Tetragonal KBaSeI from first principles

KBaSeI was modelled from KBaSeCl (P4/mmm) by replacing Cl by I.

How was it computed?
Structure relaxed by r2SCAN in the program VASP. Also run on that structure: the hybrid HSE06 (VASP).

Computing times, on virtual CPUs of a shared Intel Xeon server
Method | k-points | One run
r2SCAN (VASP) | 6×6×5 | not given
rSCAN (GPAW) | 6×6×5 | 1.8 min on 2 CPUs
rMS-RPBEl (VASP) | 6×6×5 | not given
M06-2X (VASP) | 4×4×3 | not given
HSE06 (VASP) | 4×4×3 | not given
HSE06+BSE (VASP) | 7×7×5 | not given
One run is the wall time to compute the 4-atom cell from scratch, at fixed geometry with those k-points, plus any analysis of its bands, orbitals and charges, which differs between methods. The time of a method with +BSE in its name includes its semilocal bands and screening, but not the run whose gap it borrows.

Spin-orbit coupling is left out of the properties listed below, though the crystal holds I. The formation energy's elemental references include the I2 molecule. For the thermal conductivity, force constants were fitted to randomly displaced supercells, with k-meshes of their own, for the phonons' Boltzmann equation with three-phonon, four-phonon and isotope scattering. The crystal is perfect, ordered and at its 0 K volume, and conduction and scattering by electrons are left out. With r2SCAN or PBEsol, half of about 90 measured crystals came within a fifth and nine in ten within a factor of 2, not counting the softest and most anharmonic, for which no value is given. Heat that tunnels between modes is added, by Wigner's formula. Where no program gave Born charges under r2SCAN, PBEsol's were used, which in eleven tests changed a value by up to 4%. Where vibrations are sensitive to thermal motion, as here, PBEsol has typically come out a sixth too low. A learned potential lacks long-range dipole forces, and is typically 10 to 25% from DFT.

Where are the atoms?
data_KBaSeI
_symmetry_space_group_name_H-M 'P4/mmm'
_symmetry_Int_Tables_number 123
_cell_length_a 4.749
_cell_length_b 4.749
_cell_length_c 7.026
_cell_angle_alpha 90
_cell_angle_beta 90
_cell_angle_gamma 90
loop_
_atom_site_label
_atom_site_fract_x
_atom_site_fract_y
_atom_site_fract_z
I1 0.5 0.5 0
K1 0 0 0
Se1 0 0 0.5
Ba1 0.5 0.5 0.5

What does the calculation predict?
Property | Method and value
Band gap (eV) | r2SCAN gives 2.71, HSE06 gives 3.21
Formation energy (eV/atom) | r2SCAN gives −2.003
Volume per atom (Å³) | r2SCAN gives 39.62
Mean lattice thermal conductivity at 300 K (W/(m K)) | r2SCAN gives 2.68

In r2SCAN the gap is direct; the valence edge is mainly Se p; the conduction edge is mainly Ba d. M06-2X typically makes a semiconductor's gap 2.3 eV too wide. The hybrid M06-2X in the program VASP disagrees on the band gap, giving 5.11 eV. LDA in the program GPAW disagrees on the volume per atom, giving 36.35 Å³. Excitons were added by the Bethe-Salpeter equation (HSE06+BSE, in VASP), on r2SCAN bands moved rigidly to the gap of HSE06. In tests, such excitons' binding energies lay 10 to 90% above those of published calculations. The ions are held still. In a polar crystal their screening weakens the real binding, at times severalfold if it is well under 1 eV. The equation's k-mesh and limited bands can put its refractive index 5% off, or 10% near the absorption edge. HSE06's gap is often 1 to 3 eV too narrow in a wide-gap crystal, and about 1 eV in a thin film, which puts the excitons too low by as much, and an index up to 15% too high. In HSE06+BSE, the lowest direct exciton's binding energy is 0.55 eV, the lowest bright exciton's energy is 2.66 eV and the mean refractive index at 589 nm is 2.34. The binding energy counts from the smallest direct gap, and that exciton is bright.

What is known of its stability?
At 0 K, r2SCAN finds no imaginary vibration at the zone centre, though PBEsol in the program Quantum ESPRESSO finds a vibration that is very soft or unstable.